Magnetic moments of Sr4ScMn2O9 (Fmm2)

The starting structure is that of Sr4Fe2TlO9 (Fmm2), with Fe replaced by Mn, and Tl replaced by Sc.

VASP relaxed the atoms and the lattice in PBE+U, with PBE PAW potentials (O, Sc_sv, Mn_pv, Sr_sv), a 520 eV cutoff, Gaussian smearing of 0.05 eV, U = 3.9 eV on Mn d and 6×6×6 k-points along the computed cell's own vectors. r2SCAN was run once at that geometry, with no U, from the same starting spins. The spins are collinear and spin–orbit coupling is left out, so no moment has an orbital part. An atom's moment is the part within a sphere round it, so the atoms' moments needn't add up to the cell's. In a test, such moments on V to Ni lay typically 0.2 to 0.4 μB from measured ordered moments. In a test, a search of spin orders like the one below ended with antiparallel spins for three in four known antiferromagnets, and with parallel ones for seven in eight ferromagnets.

Computing times, on virtual CPUs of a shared Intel Xeon server
Method | k-points | Work | Runs | Total CPU time
PBE+U (VASP) | 6×6×6 | 1 cell of 16 atoms, relaxed | 4 | 3.2 h
r2SCAN (VASP) | 6×6×6 | 1 cell of 16 atoms, fixed geometry | 1 | 57 min
A total includes any relaxation, mostly from another method's geometry, and further runs for band edges, spin states, other properties or references, whose cells and meshes can differ.

A machine-learned potential finds that the relaxed structure, once disturbed, distorts and gains about 17 meV per atom or more. In a metal, r2SCAN tends to overstate moments. The PBE+U formation energy is against the pure elements, each relaxed by the same method but with no U on Mn. It includes the fitted corrections of Wang et al. (2021) that the Materials Project uses: −0.687 eV for each O and −1.668 eV for each Mn. In a test on known compounds, such values lay typically 0.05 eV per atom from measured enthalpies, and over 0.18 in one case of ten. It doesn't show whether the crystal is stable against other compounds.

The crystal is orthorhombic (Fmm2). Its 16-atom cell in extended XYZ format, in Å:
16
Lattice="-2.7426 0 -2.7737 2.7426 0 -2.7737 -2.7426 -14.6121 0" pbc="T T T"
O 0 -12.659 -2.826
O -2.743 -1.953 -2.826
O -1.378 -10.474 -4.16
O -1.364 -10.474 -1.386
O -1.378 -4.138 -1.386
O -1.364 -4.138 -4.16
O 0 -8.455 -2.78
O -2.743 -6.157 -2.78
O 0 0 -3.216
Sc 0 0 -5.184
Mn 0 -10.389 -2.779
Mn -2.743 -4.223 -2.779
Sr -2.743 -12.16 -2.75
Sr 0 -2.452 -2.75
Sr -2.743 -8.655 -2.779
Sr 0 -5.957 -2.779

Spin moments in μB, in the same order of atoms:
PBE+U: −0.03 −0.03 −0.03 −0.03 −0.03 −0.03 −0.08 −0.08 0.00 0.00 3.58 3.58 0.00 0.00 0.00 0.00
r2SCAN: −0.02 −0.02 0.03 0.03 0.03 0.03 −0.02 −0.02 0.00 0.00 3.35 3.35 0.00 0.00 0.00 0.00

Net spin moment of the 16-atom cell: PBE+U gives 7.00 μB, r2SCAN gives 7.00 μB
Formation energy: PBE+U gives −2.858 eV/atom
Volume: PBE+U gives 13.89 Å³ per atom

In PBE+U the state given has parallel spins, and no gap or one of under 0.1 eV. Its spins started with sizes of 5 μB on Mn. The crystal was first relaxed from a start with parallel spins, and one other pattern of signs was then tried at that geometry. The first state is the one given. The other had antiparallel spins that cancel, and lay 2 meV per atom of Mn above it. So small a difference leaves the true order open. The relaxation kept the symmetry of the atoms and their starting spins. Any distortions of under 0.02 Å were then averaged out.